Relaxed structures: HfSn3S7Se

In HfSn3S7Se, one Sn atom in 12 was replaced by Ga or Sb. All runs used one cell of 48 atoms, in which the atoms and the lattice relaxed.

HfSn3S7Se (R3m), relaxed in r2SCAN+D3(BJ):
{"group": "R3m", "cell": {"a": 7.4, "c": 17.874}, "sites": [["Hf", "3a", 0, 0, 0.6239], ["S", "3a", 0, 0, 0.3768], ["S", "9b", 0.009, 0.5045, 0.3748], ["S", "9b", 0.1708, 0.3416, 0.2073], ["Se", "3a", 0, 0, 0.88], ["Sn", "9b", 0.0018, 0.5009, 0.1243]]}

Ga substituting for Sn in HfSn3S7Se (R3m), 1 in 12, relaxed in r2SCAN:
48
Lattice="-0.0314 8.5834 5.9951 -7.405 -4.2753 6.011 7.4177 -4.3188 5.9951" pbc="T T T"
Se 0.001 0.001 2.156
Sn 1.857 -1.096 3.749
Sn -0.021 2.156 3.749
Sn -1.863 -1.076 3.766
S 3.699 -2.171 5.19
S -3.708 -2.141 5.226
S 1.805 1.042 5.22
S -0.031 4.289 5.19
S 0.005 -2.058 5.254
S -1.78 1.033 5.254
Hf 0.069 0.04 6.817
Se 0.015 -4.282 8.182
Se 3.605 2.081 8.227
Se -3.701 2.154 8.182
S -3.696 -4.365 8.272
S 3.708 -4.399 8.272
S 5.595 -1.075 8.254
S -5.628 -1.018 8.272
S -1.769 -1.021 8.266
S 1.826 -0.994 8.297
S 0.052 2.078 8.297
S -1.956 5.411 8.272
S 1.867 5.383 8.254
Sn -1.857 -5.375 9.764
Sn 1.875 -5.379 9.776
Sn 0.045 -2.097 9.769
Ga 1.808 1.044 9.771
Sn 5.506 1.025 9.761
Sn -5.583 1.08 9.764
Sn -1.793 1.087 9.769
Sn -3.721 4.313 9.776
Sn 3.641 4.256 9.761
S -1.783 -3.24 11.24
S 0.072 0.041 11.163
S -3.698 0.076 11.24
S 3.631 0.05 11.221
S 1.859 3.12 11.221
S -0.001 -6.367 11.256
S 1.805 -3.264 11.267
S 5.452 3.148 11.255
S -5.514 3.183 11.256
S -1.924 3.195 11.267
Hf 3.608 2.083 12.708
Hf -0.02 -4.276 12.773
Hf -3.713 2.121 12.773
S -0.027 -2.221 14.282
S -1.937 1.087 14.282
S 1.871 1.08 14.294

Ga substituting for Sn in HfSn3S7Se (R3m), 1 in 12, relaxed in PBEsol:
48
Lattice="-0.0482 8.5269 5.8968 -7.3511 -4.2442 5.9292 7.3604 -4.3052 5.8968" pbc="T T T"
Se -0.004 -0.002 2.068
Sn -1.851 -1.068 3.711
Sn 1.839 -1.094 3.679
Sn -0.028 2.14 3.679
S 3.667 -2.159 5.14
S 1.815 1.048 5.141
S -0.036 4.255 5.14
S -3.682 -2.126 5.191
S 0.006 -2.06 5.193
S -1.781 1.035 5.193
Hf 0.088 0.051 6.719
Se 0.014 -4.264 8.016
Se -3.686 2.144 8.016
S 3.673 -4.366 8.123
S -3.669 -4.329 8.117
S 5.515 -1.088 8.099
S -5.584 -1.013 8.117
S -1.772 -1.023 8.099
S 1.845 -1.005 8.145
S 0.052 2.1 8.145
Se 3.556 2.053 8.075
S 1.815 5.32 8.099
S -1.945 5.364 8.123
Sn 1.855 -5.351 9.637
Sn -1.846 -5.342 9.615
Sn 0.042 -2.09 9.604
Ga 1.789 1.033 9.617
Sn 5.452 1.002 9.621
Sn -5.55 1.072 9.615
Sn -1.789 1.082 9.604
Sn 3.594 4.221 9.621
Sn -3.707 4.282 9.637
S 0.071 0.041 11.005
S -0.013 -6.344 11.117
S -1.805 -3.201 11.075
S 1.797 -3.237 11.12
S -3.675 0.037 11.075
S 3.582 0.004 11.066
S 1.794 3.1 11.066
S 5.401 3.118 11.118
S -5.5 3.161 11.117
S -1.905 3.175 11.12
Hf 3.533 2.04 12.52
Hf -0.054 -4.231 12.585
Hf -3.691 2.069 12.585
S -0.048 -2.181 14.056
S -1.913 1.048 14.056
S 1.804 1.042 14.068

Ga substituting for Sn in HfSn3S7Se (R3m), 1 in 12, relaxed in r2SCAN+D3(BJ):
48
Lattice="-0.0329 8.512 5.951 -7.3412 -4.2384 5.967 7.3552 -4.2844 5.951" pbc="T T T"
Se 0.001 0.001 2.122
Sn -1.847 -1.066 3.738
Sn 1.841 -1.085 3.722
Sn -0.019 2.137 3.722
S 3.668 -2.154 5.17
S -3.675 -2.122 5.205
S 0.005 -2.061 5.223
S -1.783 1.035 5.223
S 1.809 1.044 5.189
S -0.032 4.253 5.17
Hf 0.067 0.039 6.768
Se 0.016 -4.245 8.103
Se -3.668 2.136 8.103
Se 3.574 2.064 8.146
S -3.664 -4.306 8.204
S 3.677 -4.343 8.203
S 5.53 -1.079 8.187
S -5.561 -1.02 8.204
S -1.773 -1.024 8.198
S 1.829 -0.995 8.231
S 0.053 2.081 8.231
S 1.83 5.329 8.187
S -1.922 5.356 8.203
Sn -1.839 -5.329 9.692
Sn 1.86 -5.335 9.703
Sn 0.045 -2.08 9.699
Ga 1.796 1.037 9.706
Sn 5.457 1.015 9.69
Sn -5.535 1.071 9.692
Sn -1.779 1.079 9.699
Sn 3.608 4.218 9.69
Sn -3.69 4.278 9.703
S 0.07 0.04 11.1
S 3.598 0.027 11.144
S 1.823 3.103 11.144
S 0.001 -6.335 11.179
S -1.786 -3.203 11.164
S 1.808 -3.229 11.191
S -3.667 0.055 11.164
S 5.423 3.131 11.178
S -5.486 3.168 11.179
S -1.892 3.18 11.191
Hf 3.576 2.065 12.614
Hf -0.02 -4.242 12.681
Hf -3.684 2.104 12.681
S -0.026 -2.183 14.17
S -1.903 1.069 14.17
S 1.835 1.059 14.182

Sb substituting for Sn in HfSn3S7Se (R3m), 1 in 12, relaxed in r2SCAN:
48
Lattice="0.0156 8.6125 6.0177 -7.4653 -4.3101 6.0038 7.4664 -4.2927 6.0177" pbc="T T T"
Se 0.02 0.011 2.172
Sn -1.874 -1.082 3.768
Sn 1.876 -1.074 3.768
Sn 0.008 2.162 3.768
S -3.749 -2.164 5.218
S 3.726 -2.149 5.209
S 0.002 4.302 5.209
S 0.002 -2.078 5.262
S -1.798 1.041 5.262
S 1.8 1.039 5.258
Hf -0.013 -0.007 6.762
Se 0.014 -4.294 8.197
Se -3.712 2.159 8.197
Se 3.78 2.182 8.165
S -3.727 -4.376 8.285
S 3.738 -4.363 8.294
S -5.653 -1.039 8.285
S -1.8 -1.039 8.299
S 1.796 -1.029 8.273
S 5.67 -1.024 8.302
S 0.007 2.069 8.273
S -1.91 5.419 8.294
S 1.949 5.422 8.302
Sn -1.874 -5.385 9.777
Sn 1.884 -5.385 9.787
Sn -0.01 -2.141 9.793
Sn -5.601 1.069 9.777
Sn -1.86 1.062 9.793
Sb 1.868 1.078 9.778
Sn 5.631 1.089 9.783
Sn -3.722 4.324 9.787
Sn 3.758 4.333 9.783
S -0.001 -6.375 11.269
S -1.799 -3.271 11.275
S 1.8 -3.256 11.269
S -0.03 -0.018 11.254
S -3.732 0.078 11.275
S 3.751 0.1 11.303
S -5.522 3.186 11.269
S -1.92 3.187 11.269
S 1.962 3.198 11.303
S 5.552 3.205 11.268
Hf 0.012 -4.307 12.793
Hf -3.724 2.164 12.793
Hf 3.769 2.176 12.816
S 0.015 -2.218 14.298
S -1.913 1.122 14.298
S 1.952 1.127 14.31

Sb substituting for Sn in HfSn3S7Se (R3m), 1 in 12, relaxed in PBEsol:
48
Lattice="0.0048 8.5335 5.9339 -7.4055 -4.2756 5.9406 7.3927 -4.2626 5.9339" pbc="T T T"
Se 0.003 0.002 2.1
Sn -1.863 -1.075 3.719
Sn 1.858 -1.064 3.717
Sn 0.008 2.141 3.717
S -3.706 -2.14 5.188
S 0 -2.098 5.217
S 3.691 -2.134 5.174
S -1.817 1.049 5.217
S 1.791 1.034 5.221
S -0.003 4.264 5.174
Hf -0.046 -0.027 6.663
Se 3.706 2.14 8.004
Se -0.002 -4.266 8.053
Se -3.695 2.132 8.053
S -3.703 -4.313 8.171
S 3.684 -4.302 8.16
S -5.586 -1.05 8.171
S -1.811 -1.046 8.185
S 1.794 -1.023 8.159
S 5.588 -1.04 8.161
S 0.011 2.065 8.159
S -1.884 5.342 8.16
S 1.893 5.359 8.161
Sb 1.84 1.062 9.645
Sn 5.562 1.065 9.641
Sn 3.703 4.285 9.641
Sn -1.868 -5.344 9.663
Sn 1.849 -5.349 9.666
Sn -0.01 -2.132 9.676
Sn -5.562 1.055 9.663
Sn -1.851 1.058 9.676
Sn -3.708 4.275 9.666
S -0.003 -0.002 11.141
S 5.494 3.172 11.134
S -0.014 -6.355 11.154
S -1.81 -3.229 11.161
S 1.798 -3.229 11.155
S -3.702 0.047 11.161
S 3.677 0.068 11.153
S -5.51 3.166 11.154
S -1.897 3.172 11.155
S 1.897 3.15 11.153
Hf 0.001 -4.278 12.641
Hf -3.704 2.139 12.641
Hf 3.722 2.149 12.666
S -0.008 -2.182 14.099
S -1.894 1.084 14.099
S 1.891 1.092 14.098

Sb substituting for Sn in HfSn3S7Se (R3m), 1 in 12, relaxed in r2SCAN+D3(BJ):
48
Lattice="0.0124 8.5417 5.9731 -7.3981 -4.2713 5.9582 7.4036 -4.2601 5.9731" pbc="T T T"
Se 0.019 0.011 2.135
Sn -1.857 -1.072 3.74
Sn 1.86 -1.065 3.739
Sn 0.008 2.143 3.739
S -3.714 -2.144 5.197
S 0.002 -2.082 5.229
S 3.694 -2.134 5.188
S -1.802 1.043 5.229
S 1.803 1.041 5.225
S -0.001 4.266 5.188
Hf -0.014 -0.008 6.71
Se 0.018 -4.258 8.117
Se -3.678 2.144 8.117
Se 3.744 2.162 8.084
S -3.69 -4.318 8.215
S 3.708 -4.307 8.225
S -5.584 -1.037 8.215
S -1.8 -1.039 8.233
S 1.801 -1.028 8.205
S 5.602 -1.029 8.234
S 0.01 2.074 8.205
S -1.876 5.365 8.225
S 1.91 5.366 8.234
Sn -1.854 -5.339 9.704
Sn 1.87 -5.34 9.715
Sn -0.005 -2.123 9.72
Sn -5.551 1.064 9.704
Sn -1.841 1.057 9.72
Sb 1.853 1.07 9.705
Sn 5.58 1.077 9.71
Sn -3.69 4.289 9.715
Sn 3.722 4.294 9.71
S 0.001 -6.342 11.192
S -1.798 -3.232 11.197
S 1.806 -3.219 11.191
S -0.024 -0.014 11.189
S -3.697 0.059 11.197
S 3.714 0.078 11.224
S -5.492 3.172 11.192
S -1.885 3.174 11.191
S 1.924 3.178 11.224
S 5.519 3.187 11.19
Hf 0.014 -4.27 12.699
Hf -3.69 2.147 12.699
Hf 3.736 2.157 12.725
S 0.016 -2.178 14.184
S -1.878 1.103 14.184
S 1.917 1.107 14.198
